ZnCu4NiSe8 (R3m)

ZnCu4NiSe8 was derived from Co5NiSe8 (F-43m) by replacing Co by Zn, then replacing 80% of the Zn by Cu in an ordered pattern.

r2SCAN: meta-GGA DFT (VASP), gave the structure
PBEsol: plane-wave DFT (VASP), relaxed for itself
PET-OMat-S: machine-learned potential, relaxed for itself

Computing times, on virtual CPUs of a shared Intel Xeon server
Method | k-points | One run
r2SCAN (VASP) | 5×5×5 | not given
r2SCAN (GPAW) | 5×5×5 | 17 min on 8 CPUs
PBEsol (VASP) | 5×5×5 | not given
TM (VASP) | 5×5×5 | not given
PET-OMat-S | n/a | under 1 s on 1 CPU
PBEsol+DMFT (w2dynamics) | 6×6×6 | not given
One run is the wall time to compute the 14-atom cell from scratch, at fixed geometry with those k-points, plus any analysis of its bands, orbitals and charges, which differs between methods. DMFT's k-points and times are for primitive cells, which can have fewer atoms, and one run covers its bands and all the iterations of its loop.

The properties listed below are for a state with no moment on Ni. The density of states is a broadened average over interpolated bands, and can be 20% or more from the value at the Fermi level itself.

The crystal is trigonal (R3m). Its primitive cell in extended XYZ format, in Å:
14
Lattice="-0.0424 5.1046 5.1046 5.1046 -0.0424 5.1046 5.1046 5.1046 -0.0424" pbc="T T T"
Cu 7.653 7.653 7.653
Cu 6.36 3.802 6.36
Cu 6.36 6.36 3.802
Cu 3.802 6.36 6.36
Zn 3.812 3.812 3.812
Ni 10.155 10.155 10.155
Se 3.894 6.35 3.894
Se 3.894 3.894 6.35
Se 6.311 6.311 6.311
Se 6.35 3.894 3.894
Se 3.75 1.238 3.75
Se 3.75 3.75 1.238
Se 1.296 1.296 1.296
Se 1.238 3.75 3.75

Formation energy (eV/atom): r2SCAN gives −0.144, PBEsol gives −0.106, PET-OMat-S gives −0.110
Volume per atom (Å³): r2SCAN gives 19.24, PBEsol gives 18.73, PET-OMat-S gives 19.58
Bulk modulus (GPa): PET-OMat-S gives 79
Density of states within 0.4 eV of E_F (states/eV per atom): r2SCAN gives 0.74, PBEsol gives 0.73

It has no band gap in r2SCAN, and the states at the Fermi level are mainly Se p and Cu d. Dynamical mean-field theory (PBEsol+DMFT in w2dynamics; U = 9.4 eV and J = 0.98 eV on Cu d; U = 8.5 eV and J = 0.93 eV on Ni d; a static U of 3 eV on Se p) describes the paramagnet at 600 K. Such results depend on U and J, and some true Mott insulators stay metals. The paramagnet is a Fermi liquid. It has a mass enhancement of 1.1 and no large unscreened d moment.

At 0 K, PET-OMat-S finds no imaginary vibration at the zone centre. Its r2SCAN energy of mixing from Zn5NiSe8 and Cu5NiSe8 in the F-43m structure is +4 meV/atom.